Relaxed structures: WPt5

Hydrostatic pressure was applied to WPt5. The atoms and the lattice relaxed at each pressure.

WPt5 (P4/mmm), relaxed in OFR2 (VASP):
{"group": "P4/mmm", "cell": {"a": 2.753, "c": 12.003}, "sites": [["Pt", "1d", 0.5, 0.5, 0.5], ["Pt", "2g", 0, 0, 0.3336], ["Pt", "2h", 0.5, 0.5, 0.1596], ["W", "1a", 0, 0, 0]]}

WPt5 (P4/mmm), at 4 GPa, relaxed in r2SCAN (VASP):
{"group": "P4/mmm", "cell": {"a": 2.751, "c": 12.015}, "sites": [["Pt", "1d", 0.5, 0.5, 0.5], ["Pt", "2g", 0, 0, 0.3335], ["Pt", "2h", 0.5, 0.5, 0.1597], ["W", "1a", 0, 0, 0]]}

WPt5 (P4/mmm), at 4 GPa, relaxed in PBEsol (GPAW):
{"group": "P4/mmm", "cell": {"a": 2.737, "c": 11.917}, "sites": [["Pt", "1d", 0.5, 0.5, 0.5], ["Pt", "2g", 0, 0, 0.3336], ["Pt", "2h", 0.5, 0.5, 0.1603], ["W", "1a", 0, 0, 0]]}

WPt5 (P4/mmm), at 4 GPa, relaxed in OFR2 (VASP):
{"group": "P4/mmm", "cell": {"a": 2.74, "c": 11.954}, "sites": [["Pt", "1d", 0.5, 0.5, 0.5], ["Pt", "2g", 0, 0, 0.3336], ["Pt", "2h", 0.5, 0.5, 0.1601], ["W", "1a", 0, 0, 0]]}

WPt5 (P4/mmm), at 8 GPa, relaxed in r2SCAN (VASP):
{"group": "P4/mmm", "cell": {"a": 2.738, "c": 11.969}, "sites": [["Pt", "1d", 0.5, 0.5, 0.5], ["Pt", "2g", 0, 0, 0.3335], ["Pt", "2h", 0.5, 0.5, 0.1601], ["W", "1a", 0, 0, 0]]}

WPt5 (P4/mmm), at 8 GPa, relaxed in PBEsol (GPAW):
{"group": "P4/mmm", "cell": {"a": 2.725, "c": 11.872}, "sites": [["Pt", "1d", 0.5, 0.5, 0.5], ["Pt", "2g", 0, 0, 0.3336], ["Pt", "2h", 0.5, 0.5, 0.1607], ["W", "1a", 0, 0, 0]]}

WPt5 (P4/mmm), at 8 GPa, relaxed in OFR2 (VASP):
{"group": "P4/mmm", "cell": {"a": 2.728, "c": 11.908}, "sites": [["Pt", "1d", 0.5, 0.5, 0.5], ["Pt", "2g", 0, 0, 0.3336], ["Pt", "2h", 0.5, 0.5, 0.1605], ["W", "1a", 0, 0, 0]]}

WPt5 (P4/mmm), at 16 GPa, relaxed in r2SCAN (VASP):
{"group": "P4/mmm", "cell": {"a": 2.716, "c": 11.881}, "sites": [["Pt", "1d", 0.5, 0.5, 0.5], ["Pt", "2g", 0, 0, 0.3336], ["Pt", "2h", 0.5, 0.5, 0.1609], ["W", "1a", 0, 0, 0]]}

WPt5 (P4/mmm), at 16 GPa, relaxed in PBEsol (GPAW):
{"group": "P4/mmm", "cell": {"a": 2.703, "c": 11.789}, "sites": [["Pt", "1d", 0.5, 0.5, 0.5], ["Pt", "2g", 0, 0, 0.3337], ["Pt", "2h", 0.5, 0.5, 0.1613], ["W", "1a", 0, 0, 0]]}

WPt5 (P4/mmm), at 16 GPa, relaxed in OFR2 (VASP):
{"group": "P4/mmm", "cell": {"a": 2.706, "c": 11.823}, "sites": [["Pt", "1d", 0.5, 0.5, 0.5], ["Pt", "2g", 0, 0, 0.3337], ["Pt", "2h", 0.5, 0.5, 0.1612], ["W", "1a", 0, 0, 0]]}
